Relaxed structures: GeSi13

One point defect at a time was put into GeSi13: Si interstitial; H interstitial; Cu interstitial. The perfect cell has 28 atoms. Its lattice was held, and the atoms relaxed.

GeSi13 (R3), relaxed in PBEsol:
{"group": "R3", "cell": {"a": 10.193, "c": 9.436}, "sites": [["Ge", "3a", 0, 0, 0.5002], ["Si", "3a", 0, 0, 0.2463], ["Si", "9b", 0.0472, 0.8093, 0.1657], ["Si", "9b", 0.0473, 0.809, 0.9161], ["Si", "9b", 0.1404, 0.4249, 0.2518], ["Si", "9b", 0.1426, 0.4287, 0.5009]]}

A neutral Si interstitial in GeSi13 (R3), 28-atom cell, relaxed in r2SCAN (doubtful: the result may have an error that comes from the set-up or the analysis):
29
Lattice="0 -5.8954 -6.3021 5.1056 -2.9477 6.3021 -5.1056 -2.9477 6.3021" pbc="T T T"
Si 0.082 -5.857 -3.931
Ge 0.093 -5.875 -1.56
Si -0.659 -8.012 -0.818
Si 2.304 -5.438 -0.768
Si -1.429 -4.212 -0.794
Si 2.882 -9.122 1.516
Si -0.655 -7.986 1.528
Si -1.446 -4.357 1.542
Si 1.701 -1.634 1.517
Si -4.336 -6.705 1.554
Si 2.3 -5.444 1.574
Si -0.646 -2.088 1.596
Si 1.462 -7.475 2.374
Si -2.163 -6.416 2.374
Si 0.821 -3.795 2.396
Si -1.38 -10.069 4.728
Si 1.512 -7.576 4.712
Si -2.096 -6.309 4.712
Si 0.798 -3.788 4.726
Si -2.846 -2.502 4.746
Si 4.446 -5.039 4.826
Si 0.796 -9.669 5.51
Si 0.079 -5.891 5.48
Si -3.531 -4.618 5.478
Si 2.965 -3.315 5.477
Ge 0.076 -5.927 7.867
Si -0.663 -8.022 8.746
Si 2.276 -5.456 8.721
Si -1.287 -4.158 8.696

A neutral Si interstitial in GeSi13 (R3), 28-atom cell, relaxed in PBEsol (doubtful: the result may have an error that comes from the set-up or the analysis):
29
Lattice="0 -5.8848 -6.2905 5.0963 -2.9424 6.2905 -5.0963 -2.9424 6.2905" pbc="T T T"
Si 0.065 -5.878 -3.941
Ge 0.084 -5.878 -1.56
Si -0.656 -8.002 -0.784
Si 2.294 -5.439 -0.765
Si -1.423 -4.203 -0.766
Si -0.646 -2.084 1.278
Si -4.346 -6.718 1.547
Si 2.856 -9.083 1.559
Si -0.656 -7.974 1.553
Si 2.283 -5.405 1.571
Si -1.45 -4.375 1.59
Si 1.722 -1.621 1.556
Si 1.446 -7.422 2.395
Si -2.19 -6.434 2.394
Si 0.795 -3.755 2.375
Si -1.368 -10.057 4.746
Si 1.509 -7.553 4.727
Si -2.1 -6.303 4.724
Si 0.793 -3.768 4.712
Si -2.823 -2.499 4.734
Si 4.439 -5.032 4.803
Si 0.81 -9.654 5.498
Si 0.073 -5.867 5.467
Si -3.528 -4.606 5.486
Si 2.96 -3.316 5.489
Ge 0.108 -5.92 7.853
Si -0.663 -8.011 8.707
Si 2.314 -5.437 8.691
Si -1.251 -4.162 8.708

A neutral H interstitial in GeSi13 (R3), 28-atom cell, relaxed in r2SCAN:
29
Lattice="0 -5.8954 -6.3021 5.1056 -2.9477 6.3021 -5.1056 -2.9477 6.3021" pbc="T T T"
Si -0.064 -5.909 -4.072
Ge -0.473 -5.987 -1.745
H 1.083 -5.689 -1.182
Si -0.808 -8.116 -0.771
Si -1.603 -4.152 -0.772
Si 2.544 -5.401 -0.655
Si 2.855 -9.278 1.521
Si -0.765 -7.999 1.575
Si -4.409 -6.739 1.56
Si 2.185 -5.478 1.64
Si -1.5 -4.224 1.572
Si 1.433 -1.698 1.568
Si 1.425 -7.594 2.34
Si -2.229 -6.327 2.346
Si 0.689 -3.794 2.331
Si -1.416 -10.142 4.717
Si 1.374 -7.579 4.697
Si -2.191 -6.257 4.698
Si 4.339 -5.059 4.738
Si 0.714 -3.788 4.68
Si -2.964 -2.573 4.719
Si 0.739 -9.7 5.505
Si -0.03 -5.867 5.471
Si -3.701 -4.657 5.521
Si 2.876 -3.37 5.476
Ge -0.033 -5.898 7.868
Si -0.747 -8.029 8.698
Si 2.183 -5.476 8.667
Si -1.506 -4.188 8.672

A neutral H interstitial in GeSi13 (R3), 28-atom cell, relaxed in PBEsol:
29
Lattice="0 -5.8848 -6.2905 5.0963 -2.9424 6.2905 -5.0963 -2.9424 6.2905" pbc="T T T"
Si -0.06 -5.898 -4.073
Ge -0.488 -5.98 -1.747
H 1.078 -5.68 -1.178
Si -0.804 -8.11 -0.764
Si -1.606 -4.138 -0.767
Si 2.551 -5.387 -0.649
Si 2.85 -9.263 1.517
Si -0.761 -7.983 1.576
Si -4.402 -6.723 1.555
Si 2.178 -5.468 1.643
Si -1.499 -4.217 1.572
Si 1.434 -1.696 1.566
Si 1.425 -7.583 2.336
Si -2.226 -6.316 2.339
Si 0.686 -3.786 2.325
Si -1.41 -10.128 4.707
Si 1.368 -7.566 4.686
Si -2.19 -6.239 4.685
Si 4.332 -5.049 4.73
Si 0.715 -3.783 4.667
Si -2.958 -2.569 4.711
Si 0.741 -9.682 5.495
Si -0.031 -5.856 5.459
Si -3.696 -4.647 5.513
Si 2.871 -3.364 5.466
Ge -0.032 -5.887 7.853
Si -0.746 -8.014 8.683
Si 2.181 -5.465 8.654
Si -1.502 -4.179 8.657

A neutral Cu interstitial in GeSi13 (R3), 28-atom cell, relaxed in r2SCAN:
29
Lattice="0 -5.8954 -6.3021 5.1056 -2.9477 6.3021 -5.1056 -2.9477 6.3021" pbc="T T T"
Si 0.033 -5.859 -3.928
Ge 0.039 -5.871 -1.533
Si -0.699 -8 -0.729
Si 2.253 -5.439 -0.736
Si -1.446 -4.164 -0.743
Cu -0.697 -2.066 0.815
Si 2.912 -9.184 1.626
Si -0.696 -7.966 1.621
Si -4.341 -6.718 1.588
Si 2.219 -5.434 1.608
Si -1.435 -4.229 1.64
Si 1.55 -1.639 1.622
Si 1.463 -7.504 2.424
Si -2.177 -6.328 2.419
Si 0.776 -3.756 2.404
Si 4.409 -5.02 4.702
Si -1.408 -10.069 4.788
Si 1.482 -7.54 4.771
Si -2.153 -6.292 4.767
Si 0.763 -3.757 4.759
Si -2.874 -2.494 4.775
Si 0.779 -9.652 5.544
Si 0.031 -5.856 5.515
Si -3.603 -4.602 5.539
Si 2.947 -3.33 5.541
Ge 0.047 -5.86 7.903
Si -0.698 -8 8.653
Si 2.252 -5.436 8.727
Si -1.392 -4.152 8.745

A neutral Cu interstitial in GeSi13 (R3), 28-atom cell, relaxed in PBEsol:
29
Lattice="0 -5.8848 -6.2905 5.0963 -2.9424 6.2905 -5.0963 -2.9424 6.2905" pbc="T T T"
Si 0.03 -5.853 -3.925
Ge 0.037 -5.861 -1.531
Si -0.698 -7.988 -0.726
Si 2.249 -5.43 -0.735
Si -1.442 -4.152 -0.738
Cu -0.697 -2.063 0.815
Si 2.9 -9.161 1.624
Si -0.695 -7.952 1.619
Si -4.335 -6.711 1.581
Si 2.211 -5.421 1.604
Si -1.434 -4.23 1.64
Si 1.554 -1.634 1.619
Si 1.457 -7.484 2.424
Si -2.178 -6.323 2.418
Si 0.771 -3.743 2.396
Si 4.401 -5.011 4.686
Si 0.764 -3.748 4.748
Si -1.404 -10.053 4.785
Si 1.481 -7.524 4.766
Si -2.152 -6.28 4.762
Si -2.867 -2.492 4.766
Si 0.781 -9.635 5.531
Si 0.03 -5.842 5.501
Si -3.601 -4.594 5.53
Si 2.944 -3.328 5.533
Ge 0.052 -5.849 7.886
Si -0.696 -7.988 8.63
Si 2.255 -5.425 8.709
Si -1.385 -4.144 8.735
